Crystal record: Pt2Co5NiGe4 (Fmm2)

Pt2Co5NiGe4 was built from PtNi3Ge2 (P4mm) by replacing 83.3% of the Ni by Co in an ordered pattern.

Method
We optimised the atoms and lattice with plane-wave PBEsol, keeping the symmetry. For comparison we relaxed it with the machine-learned potential MACE-MPA-0 and r2SCAN.

Computing times, on virtual CPUs of a shared AMD EPYC server
Method | k-points | One run
PBEsol | 6×6×6 | 2.6 min on 1 CPU
r2SCAN | 6×6×6 | 1.7 min on 2 CPUs
HSE06 | 6×6×6 | 2.2 min on 16 CPUs
MACE-MPA-0 | n/a | under 1 s on 1 CPU
PBEsol+DMFT (w2dynamics) | 8×8×8 | not given
One run is the wall time to compute the 12-atom cell from scratch, at fixed geometry with those k-points, plus any analysis of its bands, orbitals and charges, which differs between methods. DMFT's k-points and times are for primitive cells, which can have fewer atoms, and one run covers its bands and all the iterations of its loop.

The density of states is a broadened average over interpolated bands, and can be 20% or more from the value at the Fermi level itself. Bulk Pt2Co5NiGe4 was computed with parallel spins. At its relaxed geometry under PBEsol, one antiparallel start ends within 15 meV per magnetic atom, so the true order is left open.

Structure
The crystal is orthorhombic (Fmm2). Its primitive cell in extended XYZ format, in Å:
12
Lattice="-3.5702 3.5737 0 -3.5702 -3.5737 0 3.5702 0 5.9875" pbc="T T T"
Co 0 -0.012 0.081
Co -3.57 0.012 0.081
Co -5.355 0 2.089
Co -1.785 0 2.089
Co -3.57 1.787 2.077
Ni -3.57 -1.787 2.095
Ge 0 0.008 3.673
Ge -3.57 -0.008 3.673
Ge -1.786 -1.787 0.614
Ge -1.785 1.787 0.614
Pt -1.765 -1.787 4.217
Pt -1.805 1.787 4.217

Stability
At 0 K, PBEsol finds almost no stiffness against one strain. Its PBEsol energy of mixing from PtNi3Ge2 and PtCo3Ge2 in the P4mm structure is +9 meV/atom.

Properties
Formation energy (eV/atom): PBEsol gives −0.188, MACE-MPA-0 gives −0.167
Spin moment per atom (μB): PBEsol gives 0.33, r2SCAN gives 0.42
Volume per atom (Å³): PBEsol gives 12.73, MACE-MPA-0 gives 13.19
Density of states within 0.4 eV of E_F (states/eV per atom): PBEsol gives 1.00, r2SCAN gives 0.52

It has no band gap in PBEsol, and the states at the Fermi level are mainly Co d. Dynamical mean-field theory (PBEsol+DMFT in w2dynamics; U = 7.3 eV and J = 0.88 eV on Co d; U = 8.5 eV and J = 0.93 eV on Ni d) describes the paramagnet at 600 K. Such results depend on U and J. The paramagnet is a Fermi liquid. It has a mass enhancement of 1.8 and no large unscreened d moment.